Crystal record: MoTa2W5 (Pm)

This crystal was modelled from TiTa2W5 (Pm; itself made from W by substitution) by replacing Ti by Mo.

Method
Our DFT code relaxed the cell in r2SCAN, with our DFT code's soft PAW datasets, plane waves to 500 eV, Gaussian smearing of 0.1 eV. A copy was also relaxed with the hybrid HSE06 (our DFT code), the machine-learned potential MACE-MPA-0 and the hybrid HSE03 (our DFT code).

Computing times, on virtual CPUs of a shared AMD EPYC server
Method | k-points | One run
r2SCAN (our DFT code) | 8×9×8 | 3 min on 1 CPU
r2SCAN (VASP) | 8×9×8 | not given
MS-PBEl (VASP) | 8×9×8 | not given
r2SCAN+SOC (our DFT code) | 8×9×8 | 2.3 min on 4 CPUs
HSE06 (our DFT code) | 7×7×7 | 76 s on 8 CPUs
HSE03 (our DFT code) | 7×7×7 | 75 s on 8 CPUs
MACE-MPA-0 | n/a | under 1 s on 1 CPU
One run is the wall time to compute the 8-atom cell from scratch, at fixed geometry with those k-points, plus any analysis of its bands, orbitals and charges, which differs between methods.

HSE06 tends to make a metal's bands too wide and its moments too large, so a GGA is often nearer to measurement. HSE03 tends to make a metal's bands too wide and its moments too large, so a GGA is often nearer to measurement. HSE03 is the screened hybrid HSE with about the range that was first printed for it, which is shorter than HSE06's. The density of states is a broadened average over interpolated bands, and can be 20% or more from the value at the Fermi level itself.

Properties
Property | Method and value
Formation energy (eV/atom) | r2SCAN gives −0.079, HSE06 gives −0.085, MACE-MPA-0 gives −0.085
Volume per atom (Å³) | r2SCAN gives 16.29, HSE06 gives 16.19, MACE-MPA-0 gives 16.49, HSE03 gives 16.21
Bulk modulus (GPa) | MACE-MPA-0 gives 332
Density of states at E_F (states/eV per atom) | r2SCAN gives 0.35, HSE06 gives 0.26, HSE03 gives 0.28

It has no band gap in r2SCAN. It has none in HSE06 or HSE03 either.

Stability
At 0 K, MACE-MPA-0 finds no imaginary vibration in a supercell of 64 atoms.

Structure
Monoclinic, Pm (No. 6), with a = 5.530 Å, b = 4.504 Å, c = 5.551 Å, β = 109.5°
Mo 1a (0.499, 0, 0.497)
Ta 1b (0.751, 1/2, 0.249), 1b (0.749, 1/2, 0.749)
W 1a (0.002, 0, 0.004), 1a (0.002, 0, 0.504), 1a (0.499, 0, 0.997), 1b (0.250, 1/2, 0.250), 1b (0.249, 1/2, 0.751)